Relaxed structures from a DFT study of Sn on Sr's site in SrTiO3 (Pm-3m)

They can include metastable forms and reference structures, such as a clean host or a free molecule. Learned potentials proposed many of the starting structures, and made any amorphous part.

A periodic cell (O36SnSr11Ti12, charge +2), relaxed in r2SCAN:
60
Lattice="3.9067 7.8133 3.9067 3.9067 3.9067 -7.8133 -3.9067 7.8133 -3.9067" pbc="T T T"
Ti 1.878 9.812 -9.737
O 0.023 9.624 -9.502
O 1.916 11.759 -9.544
Sr -0.015 11.706 -7.851
O 1.815 6.126 -7.803
O 2.114 9.666 -7.803
O 1.878 13.803 -7.782
Sr 3.888 15.577 -7.821
O 2.449 3.952 -6.37
O -1.68 7.83 -5.995
O 0.017 9.915 -5.968
Ti 1.985 5.901 -5.937
O 3.958 6.102 -5.922
Ti 1.924 9.761 -5.868
O 2.078 11.729 -5.947
Ti 1.888 13.632 -5.927
Ti 5.79 13.695 -5.862
O 3.942 13.754 -5.95
Ti -1.933 9.707 -5.829
O -0.006 13.554 -5.78
O 1.864 15.654 -5.774
O 0.026 5.694 -5.718
O 1.851 7.827 -5.709
O 3.919 9.651 -5.716
O 5.77 11.709 -5.564
O 1.791 2.108 -3.888
O 2.07 5.662 -3.947
Sr -0.016 7.82 -3.921
Sr 3.883 7.798 -3.912
O -1.705 9.714 -3.865
O 6.158 9.679 -3.918
O 1.863 9.914 -3.878
Sr -0.016 11.714 -3.938
Sr 3.854 11.727 -3.92
O 2.021 13.585 -3.878
Sr 3.895 15.625 -3.911
O -0.026 5.979 -2.175
O -1.78 3.922 -2.125
O 2.079 7.816 -2.069
O 3.99 9.962 -2.083
O -0.015 13.98 -2.067
Ti 1.881 5.815 -2.039
Ti -1.994 9.731 -2.004
Ti 1.92 9.759 -1.963
O -1.766 11.75 -2.041
Ti 1.975 13.691 -2.023
Ti 5.863 9.71 -1.941
O 1.758 3.873 -1.841
O 0.065 9.692 -1.78
O 1.844 11.791 -1.747
O 0.05 1.451 -1.463
Sr 3.891 7.785 -0.082
Sr -0.03 3.875 -0.039
O 1.805 5.97 -0.015
Sr -0.02 7.811 -0.025
Sr 3.891 11.708 -0.025
O 1.433 14.148 0.034
O 2.171 9.628 0.064
Ti 1.864 5.766 1.845
Sn 3.567 7.473 3.559

A periodic cell (O36SnSr11Ti12), relaxed in r2SCAN:
60
Lattice="3.9067 7.8133 3.9067 3.9067 3.9067 -7.8133 -3.9067 7.8133 -3.9067" pbc="T T T"
Ti 1.905 13.642 -9.808
O 1.926 11.736 -9.6
Sr -0.026 11.721 -7.854
O 2.002 5.983 -7.785
O 1.945 9.682 -7.788
Sr 3.885 11.732 -7.833
O 2.021 13.784 -7.788
O 2.064 3.928 -5.896
Ti 1.941 5.861 -5.892
O -1.78 7.835 -5.924
O 3.93 9.665 -5.876
Ti 5.807 9.717 -5.911
Ti -1.978 9.753 -5.865
Ti 1.912 9.762 -5.899
O 2.095 11.737 -5.917
O 0.016 13.57 -5.899
Ti 1.92 13.667 -5.9
Ti 5.819 13.723 -5.894
O 3.931 6.029 -5.76
O 0.023 9.913 -5.827
O 3.93 13.8 -5.796
O 1.857 15.645 -5.761
O 3.936 17.448 -5.838
O 1.852 7.835 -5.742
O 5.818 11.735 -5.685
Sn 7.535 11.623 -4.156
O 1.999 2.046 -3.885
O 1.906 5.798 -3.885
O -1.838 5.906 -3.88
Sr -0.036 7.817 -3.923
Sr 3.881 7.819 -3.905
O 5.869 9.726 -3.881
O -1.912 9.768 -3.881
O 2.002 9.869 -3.888
Sr -0.018 11.714 -3.936
Sr 3.876 11.726 -3.924
O 1.905 13.607 -3.882
Sr 3.891 15.634 -3.915
O -1.804 3.915 -2.009
Ti -1.991 5.894 -1.997
Ti 1.916 5.852 -1.989
O 2.087 7.83 -2.008
O 0.027 9.674 -1.965
Ti 1.919 9.763 -1.988
Ti 5.835 9.767 -1.95
O -1.796 11.747 -1.995
O 3.923 13.572 -1.995
Ti 1.956 13.676 -1.976
O 1.853 3.926 -1.858
O 0.027 5.984 -1.874
O 3.927 9.889 -1.904
O 1.855 11.742 -1.855
O 0.023 13.85 -1.858
Sr -0.028 3.89 -0.033
O 2.024 5.967 0.029
Sr 3.892 7.816 -0.03
O 1.928 9.685 0.031
Sr -0.026 11.73 -0.026
Sr 3.896 11.726 -0.024
O 3.932 9.652 1.932

A periodic cell (O36SnSr11Ti12, charge +1, atomic moments summing to 0.8 μB), relaxed in r2SCAN:
60
Lattice="3.9067 7.8133 3.9067 3.9067 3.9067 -7.8133 -3.9067 7.8133 -3.9067" pbc="T T T"
Ti 1.909 13.646 -9.807
O 1.886 11.735 -9.604
Sr -0.034 11.721 -7.869
O 1.999 5.973 -7.799
Sr 0.004 7.823 -7.826
O 1.988 9.674 -7.786
O 1.982 13.79 -7.788
Sr 3.873 15.652 -7.841
O 2.255 3.921 -6.131
Ti 1.939 5.907 -5.876
O -1.668 7.836 -5.946
O 3.931 9.605 -5.851
Ti 5.789 9.691 -5.904
Ti 1.914 9.78 -5.903
O 0.025 9.958 -5.887
O 2.134 11.736 -5.923
O 0.012 13.521 -5.884
Ti 1.9 13.661 -5.905
Ti 5.79 13.761 -5.905
O 3.952 6.088 -5.811
Ti -1.953 9.731 -5.842
O 3.924 13.849 -5.83
O 1.814 15.652 -5.76
O 3.948 17.396 -5.8
O 1.804 7.816 -5.747
O 5.719 11.734 -5.606
Sn 7.3 11.706 -4.197
O 1.916 2.099 -3.889
O 1.947 5.713 -3.918
O -1.838 5.916 -3.872
Sr -0.029 7.823 -3.889
Sr 3.887 7.819 -3.893
O -1.837 9.737 -3.875
O 5.906 9.695 -3.89
O 1.951 9.863 -3.894
Sr -0.004 11.708 -3.944
Sr 3.801 11.728 -3.899
O 1.895 13.623 -3.869
O -1.737 3.897 -2.02
Ti 1.916 5.838 -1.98
Ti -2 5.913 -1.999
O 2.124 7.824 -2.04
Ti 1.913 9.764 -1.986
O 3.938 9.975 -1.96
O -1.723 11.755 -2.019
O 3.942 13.491 -1.977
Ti 1.954 13.703 -1.955
O 0.046 6.019 -1.906
O 0.042 9.632 -1.901
Ti 5.824 9.737 -1.948
O 1.791 11.76 -1.853
O 1.792 3.903 -1.834
O 0.022 14.031 -1.778
Sr -0.031 3.894 -0.031
O 2.026 5.988 0.038
Sr -0.013 7.818 -0.021
Sr 3.897 7.813 -0.024
O 2.015 9.661 0.041
Sr 3.872 11.74 -0.021
O 3.933 9.444 2.111

A periodic cell (O36SnSr11Ti12, charge +1, atomic moments summing to 0.8 μB), relaxed in r2SCAN:
60
Lattice="3.9067 7.8133 3.9067 3.9067 3.9067 -7.8133 -3.9067 7.8133 -3.9067" pbc="T T T"
Ti 1.893 9.806 -9.817
O 1.908 11.726 -9.798
O 2.102 7.78 -9.607
O 2.106 15.667 -9.61
Sr 3.885 7.77 -7.831
O 2.008 9.868 -7.788
Sr 0.007 11.716 -7.831
O 1.968 13.582 -7.791
Sr 3.882 15.671 -7.827
O 1.843 7.791 -5.994
O 1.847 15.654 -5.993
Ti -1.943 9.733 -5.852
Ti 1.912 9.748 -5.913
Ti 5.777 9.692 -5.936
O 0.006 9.9 -5.895
O 5.77 11.722 -5.931
O -0.006 13.567 -5.858
Ti 1.895 13.669 -5.908
Ti 5.772 13.749 -5.943
Ti 1.958 5.826 -5.848
O 3.935 6.02 -5.8
O -1.727 7.819 -5.753
O 3.919 9.645 -5.8
O 2.069 11.725 -5.757
O 3.918 13.799 -5.825
O 3.929 17.438 -5.761
O 2.049 3.91 -5.625
Sn 7.339 11.715 -4.376
O 1.943 5.989 -3.892
Sr -0.026 7.81 -3.885
Sr 3.856 7.803 -3.891
O 1.916 9.662 -3.902
O -1.876 9.923 -3.874
O 5.974 10.061 -3.883
Sr 0.007 11.705 -3.949
Sr 3.833 11.715 -3.919
O 5.949 13.383 -3.884
O 1.924 13.791 -3.888
Sr 3.863 15.635 -3.912
O 1.888 17.453 -3.873
O 1.804 3.885 -2.049
Ti 1.888 5.838 -1.989
Ti -1.997 9.728 -1.998
Ti 1.902 9.758 -2.003
O 3.919 9.89 -1.999
O 1.812 11.749 -2.048
O 3.931 13.548 -1.977
Ti 1.971 13.695 -1.975
O 0.014 5.965 -1.925
O 0.019 9.678 -1.897
Ti 5.832 9.788 -1.925
O 0.014 13.976 -1.857
O 2.054 7.816 -1.836
Sr 3.883 7.813 -0.068
O 1.974 5.742 0.02
Sr -0.035 7.818 -0.035
O 2.009 9.89 0.02
Sr 3.892 11.73 -0.029
O 2.01 13.528 0.032
O 3.92 9.47 2.078

A periodic cell (O36SnSr11Ti12, charge +1, atomic moments summing to 0.8 μB), relaxed in r2SCAN:
60
Lattice="3.9067 7.8133 3.9067 3.9067 3.9067 -7.8133 -3.9067 7.8133 -3.9067" pbc="T T T"
O -0.02 10.02 -9.791
O 2.003 9.893 -7.863
O 1.818 13.513 -7.877
Sr 0.001 11.693 -7.803
O 3.871 5.576 -6.104
O 2.047 15.63 -6.051
O 2.07 7.785 -6.002
O -0.041 9.586 -5.957
O 3.86 13.559 -6
Ti 1.97 5.793 -5.88
Ti 1.99 13.652 -5.892
O -0.066 6.003 -5.784
O 5.67 7.786 -5.753
Ti 1.989 9.731 -5.836
Ti -1.943 9.768 -5.832
O 3.878 9.855 -5.806
O 1.816 11.713 -5.776
O 5.688 15.634 -5.801
O 2.057 5.947 -3.965
O 5.983 9.914 -3.96
O 5.664 13.596 -3.956
Sr 0.067 7.787 -3.929
Sr 3.897 7.792 -3.896
O 1.853 9.657 -3.94
O -1.872 9.972 -3.947
Sr 0.025 11.699 -3.946
Sr 3.946 11.674 -3.931
O 2.014 13.853 -3.925
Sr 3.941 15.598 -3.921
O 1.892 17.391 -3.946
Sn -3.512 7.541 -3.666
O -1.895 7.799 -2.276
O 2.041 3.889 -2.134
O -0.03 5.738 -2.11
O 3.89 9.63 -2.08
O 2.045 11.722 -2.099
O -0.049 13.496 -2.142
O -0.045 2.122 -1.956
Ti -1.927 9.798 -1.967
Ti 1.972 13.613 -2.006
Ti -1.882 5.758 -1.903
Ti 1.995 5.834 -1.947
O 3.886 5.96 -1.89
O 1.825 7.798 -1.894
Ti 1.968 9.725 -1.931
Ti 5.841 9.749 -1.94
O -0.036 9.849 -1.91
O 5.615 11.702 -1.845
O 1.655 15.623 -1.657
O 1.822 5.714 -0.055
O 1.996 9.873 -0.057
Sr 0.02 3.852 0.017
Sr 0.021 7.789 0.003
Sr 3.912 7.794 0.032
Sr 0.007 11.671 -0.003
Sr 3.894 11.684 0.002
O 1.711 13.577 -0.034
O 1.983 7.804 1.736
Ti 2.003 5.863 1.957
Ti 1.999 9.692 1.983

A periodic cell (O36SnSr11Ti12), relaxed in r2SCAN:
60
Lattice="3.9067 7.8133 3.9067 3.9067 3.9067 -7.8133 -3.9067 7.8133 -3.9067" pbc="T T T"
Sr 0.023 7.825 -7.784
O 1.948 9.79 -7.825
Sr 0.031 11.739 -7.777
O 1.926 13.658 -7.83
O 3.89 5.814 -5.925
O 1.937 7.812 -5.884
O 5.831 7.803 -5.888
Ti -1.915 9.788 -5.871
O -0.007 9.784 -5.853
O 3.898 9.75 -5.878
O 1.953 11.722 -5.866
O -0.005 13.659 -5.853
O 3.897 13.696 -5.891
O 1.919 15.623 -5.876
O 5.857 15.627 -5.861
Ti 1.942 5.882 -5.821
Ti 2.002 9.791 -5.816
Ti 1.998 13.7 -5.807
Ti 5.905 13.67 -5.813
O 3.894 17.539 -5.845
Sr 0.029 3.918 -3.883
O 1.965 5.878 -3.914
Sr 0.036 7.833 -3.875
Sr 3.924 7.838 -3.863
O -2.014 9.722 -3.923
O 5.799 9.718 -3.919
O 1.956 9.751 -3.912
Sr 0.043 11.744 -3.89
Sr 3.953 11.74 -3.869
O 1.969 13.674 -3.916
O 5.803 13.686 -3.919
O 1.955 17.571 -3.914
Sn -3.66 8.041 -3.663
O 1.931 3.905 -1.971
O -0.011 5.881 -1.963
O -2.026 7.808 -2.028
O 1.945 7.816 -1.952
O -0.016 9.753 -1.976
O 1.94 11.717 -1.99
O -0.012 13.623 -2.017
O 1.968 15.621 -1.99
Ti -1.908 5.843 -1.908
Ti 1.997 5.884 -1.904
Ti -1.888 9.835 -1.888
Ti 2.006 9.793 -1.907
O 3.897 9.765 -1.941
Ti 5.911 9.793 -1.947
O 5.822 11.714 -1.936
Ti 1.959 13.698 -1.901
O 3.899 13.666 -1.948
Sr 0.036 3.933 0.037
O 1.932 5.842 -0.009
Sr 0.035 7.826 0.036
Sr 3.944 7.833 0.048
O 1.927 9.792 -0.01
Sr 0.047 11.766 0.048
O 1.966 13.629 -0.012
O 1.875 7.81 1.873
O 3.895 9.779 1.903
Ti 2.005 5.914 2.006

A periodic cell (O36SnSr11Ti12), relaxed in r2SCAN:
60
Lattice="3.9067 7.8133 3.9067 3.9067 3.9067 -7.8133 -3.9067 7.8133 -3.9067" pbc="T T T"
Ti 1.897 9.796 -9.801
Ti 1.891 13.648 -9.778
O 1.954 7.804 -9.74
O 0.02 9.741 -9.712
O 2.023 5.813 -7.807
Sr 3.855 7.796 -7.833
O 1.986 9.762 -7.806
Sr -0.046 11.716 -7.827
Sr 3.864 11.721 -7.829
O 1.978 13.68 -7.802
Sr 3.856 15.644 -7.832
O 2.004 3.906 -5.9
O -1.898 7.817 -5.905
O 1.981 7.811 -5.867
Ti 5.8 9.73 -5.886
O 0.014 9.762 -5.879
Ti 1.898 9.77 -5.896
O 1.945 11.722 -5.86
Ti 1.904 13.665 -5.869
Ti 5.807 13.711 -5.904
O 1.987 15.63 -5.865
Ti 1.896 5.887 -5.846
O 3.924 5.889 -5.797
O 5.852 7.824 -5.824
Ti -2.011 9.749 -5.829
O 3.918 9.8 -5.831
O 3.921 13.648 -5.837
O 1.956 1.976 -3.909
O -1.882 5.809 -3.905
O 1.936 5.845 -3.908
Sr -0.078 7.819 -3.912
Sr 3.86 7.808 -3.903
O -1.894 9.817 -3.897
O 1.945 9.763 -3.909
O 5.919 9.812 -3.899
Sr -0.031 11.719 -3.918
Sr 3.824 11.724 -3.91
Sn 7.376 11.718 -3.929
O 1.958 13.668 -3.912
Sr 3.863 15.632 -3.913
O 0.02 2.012 -1.99
Ti 1.901 5.846 -1.961
O 3.909 5.895 -1.954
O 1.938 7.813 -1.96
O 3.919 9.75 -1.955
Ti 1.896 9.766 -1.986
O 2.003 11.715 -1.956
O 0.017 13.621 -1.985
O 3.928 13.676 -1.981
O 2.003 3.914 -1.944
O 0.01 5.824 -1.936
O -1.862 7.814 -1.895
Ti 5.81 9.74 -1.915
O 0.009 9.812 -1.935
Ti 1.893 13.686 -1.948
O 1.949 5.879 0.011
Sr 3.858 7.806 0.013
O 1.956 9.747 0.008
Sr 3.868 11.717 -0.007
O 2.038 7.814 2.007

A periodic cell (O78SnSr25Ti26, charge +2), relaxed in r2SCAN:
130
Lattice="11.72 3.9067 0 0 11.72 -3.9067 3.9067 0 11.72" pbc="T T T"
O 2.085 7.875 -2.136
O 3.912 9.88 -2.147
O 7.909 13.871 -2.086
O 0.024 6.027 -1.992
Ti 5.834 9.769 -1.983
O 6.031 11.731 -1.999
O 5.777 7.818 -1.866
O 7.859 9.631 -1.86
Ti 9.769 9.729 -1.948
Ti 1.891 9.79 -1.922
Ti 9.786 13.621 -1.914
O 9.661 11.755 -1.837
O 1.94 11.772 -1.71
O 11.755 13.522 -1.661
O 5.777 2.041 0.019
Sr 3.919 3.913 0.023
Sr 7.759 3.923 0.016
O 5.965 5.811 0.016
O 1.928 6 0.006
O 9.652 6.153 0.022
Sr 3.918 7.798 -0.004
Sr 7.782 7.844 0.008
Sr 11.741 7.809 0.026
O 2.139 9.676 0.012
O 9.862 9.665 0.016
O 5.756 9.842 0.009
Sr 3.924 11.735 0.001
Sr 7.812 11.719 0.021
O 9.658 13.916 -0.02
O 2.21 1.928 0.057
Sr 11.739 11.674 0.053
O 10.282 3.95 1.438
O 9.845 11.752 1.836
O 11.741 13.768 1.829
Ti 1.939 1.922 1.929
O 2.116 3.96 1.885
Ti 9.816 5.905 1.881
O 3.952 5.999 1.912
O 11.79 6.095 1.935
O 6.01 7.825 1.908
Ti 1.966 9.751 1.926
Ti 5.869 9.773 1.925
O 7.826 9.862 1.87
O 2.058 11.741 1.868
Ti 5.854 1.968 1.975
O 7.893 5.682 2.04
Ti 1.992 5.835 1.973
Ti 5.891 5.867 1.96
O 11.735 9.711 2.046
Ti 9.773 9.769 1.952
Ti 9.787 13.704 1.97
O 3.981 1.888 2.12
O 5.791 3.933 2.058
O 1.895 7.847 2.085
O 9.698 7.828 2.117
O 3.939 9.696 2.098
O 5.822 11.732 2.052
O 7.832 13.64 2.115
Sr 3.935 11.732 3.846
O 6.034 1.903 3.937
Sr 3.921 3.91 3.903
Sr 11.74 3.919 3.892
O 9.874 5.676 3.892
O 2.044 5.776 3.93
O 5.838 5.99 3.938
Sr 3.939 7.796 3.893
Sr 7.846 7.811 3.906
Sr 11.744 7.825 3.905
O 9.662 9.894 3.931
Sr 7.861 11.748 3.867
Sr 11.711 11.692 3.879
O 9.919 13.594 3.921
O 13.552 13.83 3.925
O 1.91 2.127 3.962
Sr 7.775 3.935 3.956
O 5.978 9.681 3.955
O 9.871 7.823 5.747
O 6.161 11.743 5.731
O 13.817 11.743 5.742
O 3.942 2.049 5.771
O 5.951 3.935 5.819
Ti 9.797 5.859 5.827
Ti 13.7 5.85 5.829
O 7.836 5.976 5.811
Ti 5.912 9.812 5.812
O 11.736 9.89 5.786
O 3.902 10.081 5.755
Ti 13.595 13.586 5.777
Ti 5.875 1.97 5.877
O 3.929 5.807 5.937
Ti 5.876 5.892 5.878
Ti 13.692 9.735 5.867
Ti 9.788 9.781 5.866
Ti 9.747 13.679 5.874
O 9.714 3.927 6.007
O 11.756 5.808 5.987
O 13.62 7.839 6.023
O 9.653 11.734 5.956
O 11.743 13.548 6.011
O 5.748 7.89 6.053
O 7.8 9.658 6.101
Sn 15.293 15.28 7.48
Sr 3.941 3.938 7.76
Sr 7.815 3.927 7.815
Sr 11.707 3.937 7.793
O 5.948 5.773 7.834
O 9.724 5.958 7.833
Sr 3.926 7.765 7.835
Sr 7.863 7.765 7.82
Sr 11.724 7.808 7.802
O 9.926 9.692 7.823
O 13.624 9.901 7.835
Sr 7.814 11.742 7.822
Sr 11.716 11.7 7.837
O 13.995 13.563 7.803
O 5.681 2.037 7.883
O 13.882 5.735 7.906
O 5.347 10.261 7.864
O 7.834 2.125 9.666
O 9.92 3.919 9.707
O 11.78 5.97 9.686
O 13.937 7.801 9.66
Ti 5.895 1.904 9.807
O 7.831 5.74 9.848
Ti 5.835 5.851 9.775
Ti 9.743 5.855 9.76
Ti 13.639 5.879 9.787
O 5.668 3.89 9.871
O 13.57 3.898 10.088
O 3.966 1.426 10.274

A periodic cell (O78SnSr25Ti26), relaxed in r2SCAN:
130
Lattice="11.72 3.9067 0 0 11.72 -3.9067 3.9067 0 11.72" pbc="T T T"
O 2.1 7.822 -1.97
O 7.857 9.67 -1.969
Ti 1.948 9.78 -1.99
Ti 5.864 9.774 -1.953
Ti 9.772 9.8 -1.954
O 5.998 11.73 -1.984
O 7.856 13.768 -1.952
O 0.038 5.979 -1.907
O 5.813 7.82 -1.886
O 3.957 9.859 -1.905
O 9.699 11.732 -1.892
O 11.767 13.558 -1.889
Ti 9.775 13.693 -1.939
O 1.97 11.735 -1.815
O 2.061 1.987 0.023
O 5.897 2.017 0.013
Sr 3.921 3.916 0.01
Sr 7.812 3.916 0.002
O 5.879 5.822 0.014
O 2.021 5.922 0.02
O 9.793 5.974 0.031
Sr 3.931 7.817 -0.006
Sr 7.827 7.829 0.006
Sr 11.74 7.806 -0.003
O 1.993 9.71 0.027
O 9.772 9.726 0.013
O 5.932 9.83 0.02
Sr 3.94 11.724 -0.01
Sr 7.834 11.735 0.013
Sr 11.745 11.717 0.011
O 9.794 13.724 0.021
Ti 1.942 1.921 1.918
O 2.098 3.931 1.941
Ti 9.799 5.861 1.925
O 5.997 7.834 1.922
O 11.757 9.677 1.94
Ti 1.976 9.752 1.91
O 2.118 11.741 1.908
O 9.917 11.736 1.924
O 3.959 1.883 1.982
Ti 5.866 1.959 1.959
O 5.816 3.925 2.016
O 9.849 3.927 1.978
Ti 1.984 5.837 1.956
O 7.846 5.795 1.957
Ti 5.895 5.87 1.953
O 3.943 5.983 1.995
O 11.762 6.015 2.035
O 1.879 7.836 2.043
O 9.699 7.837 2.032
O 3.944 9.672 1.964
Ti 5.883 9.776 1.95
Ti 9.791 9.766 1.953
O 7.849 9.895 2.001
O 5.78 11.738 2.016
O 7.852 13.567 1.98
Ti 9.79 13.681 1.958
O 11.758 13.819 1.967
O 5.909 1.925 3.926
O 2.013 2.045 3.934
Sr 3.941 3.902 3.895
Sr 7.839 3.923 3.903
Sr 11.735 3.909 3.872
O 1.96 5.829 3.933
O 9.773 5.846 3.933
O 5.914 5.921 3.921
Sr 3.946 7.804 3.887
Sr 7.85 7.813 3.898
Sr 11.75 7.817 3.904
O 5.87 9.739 3.927
O 9.835 9.835 3.925
Sr 3.925 11.729 3.878
Sr 7.849 11.735 3.905
Sr 11.729 11.705 3.891
O 9.822 13.637 3.923
O 13.72 13.772 3.938
O 6.026 3.926 5.837
O 3.939 5.743 5.849
Ti 13.698 5.844 5.827
Ti 9.793 5.867 5.845
O 9.942 7.835 5.836
O 7.856 9.643 5.843
Ti 5.922 9.776 5.842
O 6.068 11.737 5.823
O 13.859 11.75 5.83
Ti 13.646 13.621 5.804
Ti 5.888 1.97 5.87
O 3.943 2.101 5.896
O 9.673 3.924 5.924
O 11.756 5.744 5.856
Ti 5.887 5.876 5.859
O 7.845 6.015 5.901
O 5.75 7.833 5.907
Ti 13.705 9.737 5.864
Ti 9.811 9.774 5.862
O 11.76 9.928 5.908
O 3.959 9.967 5.933
O 9.68 11.736 5.928
O 11.772 13.576 5.891
Ti 9.75 13.685 5.863
O 13.574 7.834 5.956
Sn 15.392 15.475 7.526
O 5.904 2.014 7.833
Sr 3.938 3.923 7.811
Sr 7.825 3.923 7.815
Sr 11.726 3.92 7.795
O 5.865 5.843 7.826
O 13.69 5.796 7.842
O 9.827 5.921 7.832
Sr 3.928 7.824 7.815
Sr 7.842 7.817 7.825
Sr 11.726 7.823 7.815
O 9.78 9.734 7.83
O 5.969 9.777 7.837
O 13.742 9.847 7.831
Sr 7.818 11.727 7.825
Sr 11.727 11.728 7.831
O 13.764 13.675 7.844
O 9.928 3.918 9.732
Ti 13.663 5.912 9.737
O 13.827 7.823 9.72
O 3.956 1.857 9.769
Ti 5.86 1.951 9.775
O 7.861 2.097 9.764
O 5.789 3.924 9.816
O 7.855 5.762 9.755
Ti 5.863 5.874 9.773
Ti 9.769 5.863 9.76
O 11.765 5.965 9.798
O 13.664 3.927 9.929

A periodic cell (O78SnSr25Ti26, charge +1, atomic moments summing to 0.8 μB), relaxed in r2SCAN:
130
Lattice="11.72 3.9067 0 0 11.72 -3.9067 3.9067 0 11.72" pbc="T T T"
O 2.129 7.798 -1.965
O 7.841 9.597 -1.967
Ti 1.915 9.777 -1.988
Ti 9.753 9.783 -1.953
O 6.031 11.718 -1.983
O 5.731 7.803 -1.885
Ti 5.835 9.759 -1.939
O 3.945 9.893 -1.896
O 11.728 9.931 -1.927
O 11.754 13.486 -1.905
Ti 9.749 13.648 -1.946
O 7.85 13.839 -1.948
O 1.91 11.719 -1.828
O 9.625 11.725 -1.837
O 2.08 1.966 0.032
O 5.867 2.003 0.007
Sr 3.894 3.905 0.025
Sr 7.726 3.904 0.034
O 5.888 5.815 0.006
O 1.97 5.899 0.018
O 9.783 5.991 0.009
Sr 3.896 7.82 0
Sr 7.788 7.831 0.02
Sr 11.723 7.805 0.007
O 1.963 9.696 0.029
O 9.755 9.66 0.009
O 5.915 9.809 0.021
Sr 3.911 11.713 0.002
Sr 7.797 11.723 0.035
Sr 11.742 11.713 0.015
O 9.779 13.841 -0.009
O 10.032 3.908 1.659
O 9.877 11.73 1.844
Ti 1.912 1.917 1.921
O 2.103 3.917 1.938
O 6.003 7.811 1.939
O 3.923 9.654 1.946
Ti 1.963 9.753 1.912
O 2.078 11.722 1.897
O 3.945 1.835 2.012
Ti 5.836 1.946 1.973
O 5.758 3.909 2.008
O 7.844 5.709 1.971
Ti 1.958 5.828 1.959
Ti 5.859 5.857 1.961
Ti 9.764 5.896 1.951
O 3.924 5.988 1.962
O 11.754 6.035 1.99
O 11.727 9.656 1.952
Ti 5.863 9.77 1.966
Ti 9.769 9.782 1.953
O 7.822 9.877 2.012
O 5.767 11.722 2.005
O 7.822 13.569 1.995
Ti 9.773 13.698 1.965
O 11.732 13.789 1.983
O 1.854 7.819 2.057
O 9.657 7.809 2.063
O 5.906 1.912 3.928
O 1.959 2.033 3.937
Sr 3.911 3.89 3.899
Sr 7.784 3.911 3.945
Sr 11.73 3.903 3.868
O 9.791 5.699 3.895
O 1.952 5.79 3.929
O 5.873 5.902 3.915
Sr 3.924 7.787 3.865
Sr 7.808 7.823 3.918
Sr 11.738 7.816 3.903
O 5.796 9.737 3.944
O 9.806 9.864 3.909
Sr 3.923 11.719 3.882
Sr 7.832 11.725 3.902
Sr 11.706 11.695 3.878
O 9.795 13.589 3.915
O 13.735 13.794 3.95
O 5.991 3.912 5.848
Ti 13.681 5.836 5.822
O 9.919 7.808 5.763
O 7.829 9.595 5.834
O 6.147 11.725 5.833
O 13.884 11.736 5.781
Ti 13.604 13.583 5.816
Ti 5.859 1.96 5.874
O 3.918 2.075 5.853
O 3.915 5.72 5.863
O 11.734 5.742 5.9
Ti 5.855 5.888 5.862
Ti 9.771 5.862 5.86
O 7.818 6.008 5.852
O 5.678 7.838 5.896
Ti 13.682 9.731 5.864
Ti 5.891 9.808 5.881
Ti 9.765 9.775 5.859
O 11.738 9.925 5.885
O 9.618 11.722 5.938
O 11.739 13.502 5.862
Ti 9.727 13.678 5.864
O 9.656 3.913 5.973
O 13.556 7.818 5.982
O 3.925 10.115 6.036
Sr 3.937 3.932 7.771
Sr 7.792 3.915 7.813
Sr 11.716 3.907 7.795
O 5.873 5.834 7.823
O 9.76 5.937 7.819
Sr 3.915 7.83 7.816
Sr 7.809 7.819 7.822
Sr 11.679 7.833 7.789
O 9.765 9.7 7.817
O 5.978 9.755 7.844
O 13.698 9.877 7.826
Sr 11.692 11.704 7.835
O 13.716 13.564 7.825
O 5.799 1.98 7.852
O 13.746 5.742 7.858
Sr 7.803 11.714 7.857
O 7.833 2.14 9.745
O 9.953 3.907 9.71
Ti 13.605 5.944 9.729
O 11.741 6.028 9.745
O 13.898 7.806 9.673
Ti 5.866 1.928 9.797
O 5.666 3.885 9.807
O 7.823 5.681 9.783
Ti 5.833 5.87 9.776
Ti 9.722 5.856 9.767
O 3.924 1.604 9.956
O 13.522 3.909 10.028
Sn 15.122 3.882 11.424

A periodic cell (O36SnSr11Ti12, charge +2), relaxed in r2SCAN:
60
Lattice="3.9067 7.8133 3.9067 3.9067 3.9067 -7.8133 -3.9067 7.8133 -3.9067" pbc="T T T"
O -0.043 9.686 -9.544
O 2.141 9.772 -7.887
Sr 0.041 11.722 -7.888
O 1.707 13.66 -7.857
Sr 3.936 15.683 -7.78
O 3.879 5.557 -6.358
O -0.005 9.767 -6.104
O 3.873 13.702 -6.094
Ti -1.843 9.812 -5.988
Ti 1.943 5.804 -5.895
O 1.996 7.768 -5.904
O 5.751 7.769 -5.928
O 1.952 11.712 -5.909
O 5.716 11.68 -5.917
Ti 1.958 13.676 -5.875
O 1.884 15.588 -5.869
O -1.99 7.814 -5.803
Ti 2.025 9.769 -5.823
Ti 5.822 13.601 -5.796
O 3.875 9.729 -5.733
O -0.038 13.605 -5.711
O -0.053 5.855 -5.643
O 2.188 5.834 -3.994
Sr 0.169 7.8 -3.93
Sr 3.922 7.837 -3.875
Sn -3.171 8.137 -3.917
O -1.709 9.653 -3.925
O 5.986 9.706 -3.938
O 1.786 9.794 -3.926
Sr 0.025 11.691 -3.936
Sr 3.919 11.665 -3.922
O 2.112 13.655 -3.903
O 5.505 13.692 -3.941
Sr 3.897 15.61 -3.917
O -0.043 5.87 -2.265
O -0.066 13.614 -2.241
O -1.999 7.818 -2.059
O 3.874 9.751 -2.137
O 1.834 3.858 -1.969
O 1.931 7.8 -1.999
Ti 5.927 9.782 -2.019
Ti 1.964 13.631 -2.008
Ti -1.908 5.817 -1.918
Ti 1.969 5.854 -1.947
Ti 2.038 9.743 -1.88
Ti -1.826 9.836 -1.879
O 5.746 11.668 -1.947
O 1.932 11.748 -1.823
O 0.002 9.789 -1.733
O -0.03 1.636 -1.485
O 1.726 5.838 -0.071
Sr 0.009 3.884 0.005
Sr 0.029 7.795 0.011
Sr 3.929 7.775 0
O 2.192 9.692 0.018
O 5.618 9.721 0.008
Sr 3.948 11.693 -0.038
O 1.428 13.981 -0.033
O 2.025 11.699 1.835
Ti 2.007 5.888 1.952
